Relaxed structures: CoNiAg2Cu4

In CoNiAg2Cu4, a fraction x of the Ni atoms was replaced by Rh. Every composition used one cell of 16 atoms with 2 of these sites, and the atoms and the lattice relaxed.

CoNiAg2Cu4 (P4/nmm), spin-polarized, relaxed in PBEsol:
{"group": "P4/nmm", "origin": 2, "cell": {"a": 3.749, "c": 14.188}, "sites": [["Ag", "2c", 0.25, 0.25, 0.1254], ["Ag", "2c", 0.25, 0.25, 0.6245], ["Co", "2c", 0.25, 0.25, 0.8747], ["Cu", "2a", 0.25, 0.75, 0], ["Cu", "2b", 0.25, 0.75, 0.5], ["Cu", "4f", 0.25, 0.75, 0.2506], ["Ni", "2c", 0.25, 0.25, 0.3754]]}
